Relaxed structures: Ni2GeSi

One point defect at a time was put into Ni2GeSi: Si vacancy; H interstitial. The perfect cell has 32 atoms. Its lattice was held, and the atoms relaxed.

Ni2GeSi (Pmm2), relaxed in PBE:
{"group": "Pmm2", "cell": {"a": 2.568, "b": 3.598, "c": 5.97}, "sites": [["Ge", "1d", 0.5, 0.5, 0.1348], ["Ni", "1a", 0, 0, 0.954], ["Ni", "1b", 0, 0.5, 0.4881], ["Si", "1c", 0.5, 0, 0.6261]]}

A neutral Si vacancy in Ni2GeSi (Pmm2), 32-atom cell, relaxed in PBE:
{"group": "Fmm2", "cell": {"a": 10.274, "b": 14.392, "c": 11.94}, "sites": [["Ge", "8c", 0, 0.1199, 0.1871], ["Ge", "8c", 0, 0.1276, 0.7006], ["Ge", "16e", 0.2495, 0.1236, 0.693], ["Ni", "8d", 0.1226, 0, 0.6065], ["Ni", "8d", 0.1263, 0, 0.0893], ["Ni", "16e", 0.1226, 0.1275, 0.3668], ["Ni", "16e", 0.1249, 0.2476, 0.1013], ["Ni", "16e", 0.1281, 0.1207, 0.8761], ["Si", "4a", 0, 0, 0.439], ["Si", "8b", 0.25, 0.25, 0.4358], ["Si", "8c", 0, 0.246, 0.9366], ["Si", "8d", 0.2414, 0, 0.437]]}

A neutral H interstitial in Ni2GeSi (Pmm2), 32-atom cell, relaxed in PBE:
{"group": "Fmm2", "cell": {"a": 10.274, "b": 14.392, "c": 11.94}, "sites": [["Ge", "8d", 0.1232, 0, 0.2117], ["Ge", "8d", 0.1273, 0, 0.7155], ["Ge", "16e", 0.1226, 0.2474, 0.6837], ["H", "4a", 0, 0, 0.5383], ["Ni", "4a", 0, 0, 0.3983], ["Ni", "4a", 0, 0, 0.8917], ["Ni", "8b", 0.25, 0.25, 0.3569], ["Ni", "8c", 0, 0.1104, 0.6006], ["Ni", "8c", 0, 0.12, 0.1067], ["Ni", "8c", 0, 0.2494, 0.3629], ["Ni", "8d", 0.2496, 0, 0.8883], ["Ni", "16e", 0.2489, 0.1208, 0.1106], ["Si", "16e", 0.1254, 0.1316, 0.9445], ["Si", "16e", 0.1298, 0.1327, 0.4426]]}
